Relaxed structures from a DFT study of interstitial Ti in C (Fd-3m); neutral

They can include metastable forms, forms that only their symmetry keeps from distorting, and reference structures, such as a clean host or a free molecule. Many lattices were held, and may come from another functional.

A supercell with the defect (64 C and 1 Ti atoms), relaxed in r2SCAN:
65
Lattice="0 0 7.1222 0 -7.1222 0 7.1222 0 0" pbc="T T T"
C 3.834 -6.774 0.348
C 5.69 -1.507 0.348
C 3.995 -3.158 0.432
C 2.184 -1.346 0.432
Ti 5.868 -6.596 0.526
C 2.256 -4.866 0.452
C 0.475 -3.086 0.452
C 0.641 -6.47 0.652
C 5.994 -4.701 0.652
C 4.676 -0.666 1.173
C 3.119 -5.799 1.323
C 3.092 -2.25 1.327
C 6.665 -2.223 1.323
C 4.93 -3.981 1.37
C 1.395 -3.947 1.365
C 1.361 -0.412 1.37
C 6.922 -5.542 1.58
C 4.04 -4.907 2.216
C 2.248 -3.094 2.231
C 3.968 -1.374 2.213
C 0.435 -1.302 2.216
C 2.256 -6.67 2.256
C 5.794 -3.086 2.256
C 5.994 -6.47 2.422
C 0.59 -4.752 2.37
C 4.93 -5.753 3.142
C 3.135 -4.01 3.112
C 1.332 -2.207 3.112
C 4.898 -2.224 3.101
C 3.118 -0.444 3.101
C 6.711 -0.412 3.142
C 1.395 -5.758 3.176
C 6.706 -3.947 3.176
C 0.475 -6.67 4.037
C 3.995 -6.691 3.965
C 2.248 -4.892 4.029
C 5.794 -4.866 4.037
C 0.45 -3.094 4.029
C 4.014 -3.126 3.997
C 2.216 -1.328 3.997
C 5.773 -1.346 3.965
C 4.839 -0.503 4.798
C 3.092 -5.796 4.872
C 6.665 -5.799 4.9
C 1.332 -4.01 4.916
C 4.898 -4.021 4.899
C 3.091 -2.251 4.871
C 6.668 -2.25 4.872
C 1.32 -0.444 4.899
C 5.69 -6.774 5.615
C 3.968 -4.909 5.748
C 0.433 -1.374 5.748
C 3.958 -1.384 5.739
C 2.184 -6.691 5.776
C 0.435 -4.907 5.82
C 5.773 -3.158 5.776
C 2.216 -3.126 5.794
C 4.676 -5.95 6.457
C 6.514 -0.666 6.457
C 4.839 -2.325 6.619
C 3.017 -0.503 6.619
C 1.361 -5.753 6.711
C 3.118 -4.021 6.679
C 6.711 -3.981 6.711
C 1.32 -2.224 6.679

A supercell with the defect (216 C and 1 Ti atoms), relaxed in r2SCAN:
217
Lattice="0 0 10.6834 0 -10.6834 0 10.6834 0 0" pbc="T T T"
C 7.387 -10.348 0.335
C 9.239 -1.516 0.336
C 4.005 -10.235 0.449
C 5.789 -8.464 0.44
C 5.781 -4.914 0.442
C 9.352 -4.898 0.449
C 7.522 -3.173 0.422
C 0.439 -3.114 0.44
C 3.989 -3.122 0.442
C 5.73 -1.381 0.422
Ti 9.436 -10.151 0.533
C 2.281 -8.4 0.47
C 4.026 -6.663 0.452
C 7.591 -6.688 0.452
C 0.503 -6.622 0.47
C 2.241 -4.877 0.452
C 2.215 -1.312 0.452
C 0.657 -10.015 0.669
C 9.572 -8.247 0.669
C 8.228 -0.675 1.163
C 6.669 -9.371 1.312
C 4.913 -7.562 1.339
C 3.145 -5.757 1.348
C 6.687 -5.796 1.337
C 1.34 -3.99 1.339
C 4.888 -4.014 1.335
C 8.449 -4.017 1.33
C 6.626 -2.277 1.32
C 3.107 -2.215 1.337
C 10.215 -2.234 1.312
C 4.886 -0.454 1.33
C 3.145 -9.327 1.357
C 1.424 -7.479 1.385
C 8.507 -7.524 1.389
C 10.259 -5.758 1.357
C 1.379 -0.395 1.389
C 10.499 -9.086 1.598
C 5.789 -10.243 2.22
C 7.606 -8.463 2.221
C 4.033 -8.444 2.239
C 5.804 -6.679 2.228
C 0.459 -4.871 2.239
C 4.019 -4.884 2.231
C 7.572 -4.898 2.23
C 2.225 -3.099 2.228
C 5.767 -3.137 2.22
C 9.343 -3.114 2.22
C 7.519 -1.385 2.209
C 0.44 -1.297 2.221
C 4.005 -1.331 2.23
C 2.281 -10.214 2.284
C 2.283 -6.62 2.253
C 9.373 -6.622 2.284
C 9.572 -10.014 2.437
C 0.612 -8.29 2.394
C 4.913 -9.344 3.121
C 6.696 -7.571 3.113
C 3.154 -7.543 3.141
C 4.912 -5.78 3.121
C 8.47 -5.76 3.142
C 1.36 -5.749 3.141
C 3.122 -3.99 3.121
C 6.677 -4.008 3.111
C 10.242 -3.99 3.121
C 1.332 -2.206 3.113
C 4.895 -2.226 3.111
C 8.458 -2.22 3.101
C 3.142 -0.433 3.142
C 6.683 -0.445 3.101
C 1.424 -9.299 3.205
C 8.507 -9.295 3.16
C 10.287 -7.479 3.205
C 10.291 -0.395 3.16
C 4.026 -10.232 4.021
C 7.591 -10.232 3.996
C 5.804 -8.456 4.005
C 4.031 -6.664 4.02
C 7.581 -6.67 4.014
C 2.239 -4.873 4.02
C 5.795 -4.895 4.007
C 9.355 -4.877 4.021
C 0.447 -3.099 4.005
C 4.008 -3.108 4.007
C 7.569 -3.115 3.997
C 2.233 -1.323 4.013
C 5.789 -1.334 3.997
C 9.354 -1.312 3.996
C 0.503 -10.214 4.062
C 2.283 -8.43 4.063
C 9.373 -8.4 4.062
C 0.473 -6.62 4.064
C 3.145 -9.336 4.926
C 6.687 -9.347 4.888
C 10.259 -9.327 4.926
C 4.912 -7.563 4.903
C 1.36 -7.543 4.935
C 8.47 -7.542 4.923
C 3.128 -5.775 4.909
C 6.682 -5.787 4.897
C 10.25 -5.757 4.927
C 1.34 -3.99 4.903
C 4.898 -4.005 4.893
C 8.459 -4.003 4.892
C 3.115 -2.221 4.896
C 6.675 -2.228 4.881
C 10.239 -2.215 4.888
C 1.361 -0.433 4.924
C 4.9 -0.444 4.892
C 8.462 -0.441 4.887
C 2.241 -10.232 5.807
C 5.781 -10.242 5.77
C 9.352 -10.235 5.785
C 4.019 -8.453 5.799
C 7.572 -8.454 5.786
C 0.459 -8.444 5.813
C 2.239 -6.664 5.811
C 5.795 -6.677 5.789
C 9.355 -6.663 5.807
C 0.45 -4.884 5.8
C 4.011 -4.892 5.791
C 7.569 -4.901 5.782
C 2.226 -3.108 5.789
C 5.783 -3.12 5.776
C 9.345 -3.122 5.77
C 0.449 -1.331 5.786
C 4.002 -1.334 5.782
C 7.56 -1.344 5.762
C 8.446 -2.252 6.64
C 6.651 -0.457 6.64
C 8.449 -9.354 6.667
C 1.34 -9.344 6.694
C 4.888 -9.349 6.669
C 3.122 -7.563 6.693
C 6.677 -7.573 6.676
C 10.242 -7.562 6.694
C 1.34 -5.78 6.693
C 4.898 -5.79 6.679
C 8.459 -5.792 6.681
C 3.113 -4.005 6.679
C 6.669 -4.02 6.664
C 10.237 -4.014 6.669
C 1.33 -2.226 6.676
C 4.883 -2.233 6.664
C 10.232 -0.454 6.667
C 3.111 -0.444 6.681
C 7.522 -10.262 7.51
C 5.767 -8.464 7.547
C 0.439 -3.136 7.547
C 7.553 -3.143 7.541
C 5.761 -1.35 7.541
C 9.325 -1.381 7.51
C 0.439 -10.243 7.569
C 3.989 -10.242 7.561
C 2.225 -8.456 7.585
C 9.343 -8.464 7.57
C 0.447 -6.679 7.585
C 4.008 -6.677 7.575
C 7.569 -6.687 7.569
C 2.226 -4.895 7.575
C 5.783 -4.908 7.563
C 9.345 -4.914 7.561
C 3.996 -3.12 7.563
C 2.216 -1.334 7.569
C 8.384 -0.519 8.343
C 6.626 -9.364 8.406
C 10.215 -9.372 8.45
C 8.446 -4.044 8.432
C 6.639 -2.264 8.42
C 10.223 -2.277 8.406
C 4.859 -0.457 8.432
C 3.107 -9.347 8.468
C 1.332 -7.571 8.478
C 4.895 -7.573 8.458
C 8.458 -7.583 8.463
C 3.115 -5.787 8.463
C 6.675 -5.803 8.455
C 10.239 -5.796 8.468
C 1.33 -4.008 8.458
C 4.883 -4.02 8.45
C 3.1 -2.228 8.455
C 1.32 -0.445 8.463
C 9.239 -10.348 9.168
C 5.73 -10.262 9.302
C 7.519 -8.475 9.299
C 5.789 -6.687 9.35
C 4.002 -4.901 9.349
C 7.56 -4.922 9.34
C 9.325 -3.173 9.302
C 2.216 -3.115 9.35
C 5.761 -3.143 9.333
C 0.428 -1.385 9.299
C 7.506 -1.397 9.286
C 3.982 -1.344 9.34
C 2.215 -10.232 9.372
C 0.44 -8.463 9.386
C 4.005 -8.454 9.352
C 2.233 -6.67 9.361
C 9.354 -6.688 9.372
C 0.449 -4.898 9.352
C 8.228 -9.521 10.009
C 10.065 -0.675 10.009
C 4.886 -9.354 10.23
C 6.683 -7.583 10.239
C 4.9 -5.792 10.24
C 8.462 -5.797 10.243
C 3.111 -4.003 10.24
C 6.651 -4.043 10.227
C 10.232 -4.017 10.23
C 4.859 -2.252 10.227
C 8.384 -2.341 10.164
C 1.32 -2.22 10.239
C 6.562 -0.519 10.165
C 3.106 -0.441 10.243
C 1.379 -9.295 10.289
C 3.142 -7.542 10.251
C 10.291 -7.524 10.289
C 1.361 -5.76 10.251

A supercell with the defect (64 C and 1 Ti atoms), relaxed in HSE06 with r2SCAN's correction to the forces for the k-mesh:
65
Lattice="0 0 7.0868 0 -7.0868 0 7.0868 0 0" pbc="T T T"
C 3.823 -6.733 0.355
C 3.983 -3.135 0.438
C 5.671 -1.494 0.355
C 2.182 -1.334 0.438
Ti 5.844 -6.558 0.53
C 2.252 -4.836 0.457
C 0.481 -3.066 0.457
C 0.644 -6.432 0.656
C 5.972 -4.674 0.656
C 4.66 -0.653 1.176
C 3.109 -5.763 1.325
C 3.084 -2.231 1.328
C 6.638 -2.205 1.325
C 4.909 -3.952 1.372
C 1.394 -3.92 1.365
C 1.362 -0.405 1.372
C 6.892 -5.509 1.579
C 4.025 -4.876 2.212
C 2.245 -3.073 2.227
C 3.955 -1.362 2.213
C 0.441 -1.292 2.212
C 2.252 -6.631 2.252
C 5.773 -3.066 2.251
C 5.972 -6.432 2.414
C 0.596 -4.721 2.367
C 4.909 -5.716 3.136
C 3.125 -3.983 3.105
C 1.331 -2.189 3.105
C 4.879 -2.205 3.095
C 3.109 -0.435 3.095
C 6.685 -0.405 3.136
C 1.394 -5.723 3.168
C 6.678 -3.921 3.167
C 0.481 -6.631 4.022
C 3.983 -6.65 3.953
C 2.245 -4.861 4.015
C 5.773 -4.837 4.022
C 0.457 -3.073 4.015
C 4.002 -3.104 3.984
C 2.213 -1.316 3.984
C 5.754 -1.334 3.953
C 4.82 -0.494 4.783
C 3.084 -5.76 4.857
C 6.638 -5.763 4.883
C 1.331 -3.983 4.899
C 4.879 -3.993 4.883
C 3.081 -2.233 4.855
C 6.641 -2.23 4.858
C 1.321 -0.435 4.883
C 5.671 -6.733 5.594
C 3.955 -4.875 5.726
C 0.443 -1.362 5.726
C 3.948 -1.37 5.718
C 2.182 -6.65 5.754
C 0.441 -4.876 5.796
C 2.213 -3.104 5.772
C 5.754 -3.135 5.754
C 4.66 -5.912 6.435
C 6.489 -0.654 6.434
C 4.82 -2.305 6.594
C 3.009 -0.494 6.594
C 1.362 -5.716 6.683
C 3.109 -3.993 6.653
C 6.685 -3.952 6.683
C 1.321 -2.205 6.653

A supercell with the defect (64 C and 1 Ti atoms), relaxed in PBEsol with r2SCAN's correction to the forces for the k-mesh:
65
Lattice="0 0 7.1099 0 -7.1099 0 7.1099 0 0" pbc="T T T"
C 3.837 -6.752 0.359
C 3.996 -3.145 0.44
C 5.692 -1.498 0.359
C 2.19 -1.339 0.44
Ti 5.863 -6.581 0.53
C 2.259 -4.852 0.458
C 0.482 -3.076 0.458
C 0.649 -6.453 0.658
C 5.991 -4.687 0.657
C 4.673 -0.657 1.182
C 3.118 -5.781 1.33
C 3.093 -2.238 1.333
C 6.66 -2.213 1.331
C 4.924 -3.966 1.375
C 1.398 -3.934 1.368
C 1.366 -0.408 1.376
C 6.914 -5.529 1.582
C 4.037 -4.892 2.219
C 2.252 -3.083 2.235
C 3.968 -1.367 2.222
C 0.443 -1.298 2.219
C 2.259 -6.653 2.259
C 5.792 -3.076 2.259
C 5.991 -6.455 2.424
C 0.597 -4.737 2.374
C 4.924 -5.736 3.145
C 3.135 -3.996 3.115
C 1.336 -2.197 3.115
C 4.895 -2.213 3.106
C 3.118 -0.436 3.106
C 6.706 -0.408 3.146
C 1.398 -5.743 3.178
C 6.699 -3.934 3.178
C 0.482 -6.653 4.035
C 3.996 -6.672 3.966
C 2.252 -4.876 4.028
C 5.792 -4.852 4.035
C 0.459 -3.083 4.028
C 4.014 -3.114 3.997
C 2.22 -1.32 3.997
C 5.773 -1.339 3.966
C 4.837 -0.495 4.8
C 3.093 -5.779 4.873
C 6.66 -5.781 4.898
C 1.336 -3.996 4.914
C 4.895 -4.005 4.898
C 3.092 -2.24 4.871
C 6.663 -2.238 4.873
C 1.326 -0.436 4.898
C 5.692 -6.752 5.613
C 3.968 -4.889 5.745
C 0.445 -1.367 5.744
C 3.961 -1.373 5.738
C 2.19 -6.672 5.772
C 0.443 -4.892 5.813
C 2.22 -3.114 5.791
C 5.773 -3.145 5.772
C 4.673 -5.929 6.454
C 6.512 -0.658 6.453
C 4.837 -2.311 6.616
C 3.02 -0.495 6.616
C 1.366 -5.736 6.704
C 3.118 -4.005 6.675
C 6.706 -3.966 6.703
C 1.326 -2.213 6.675
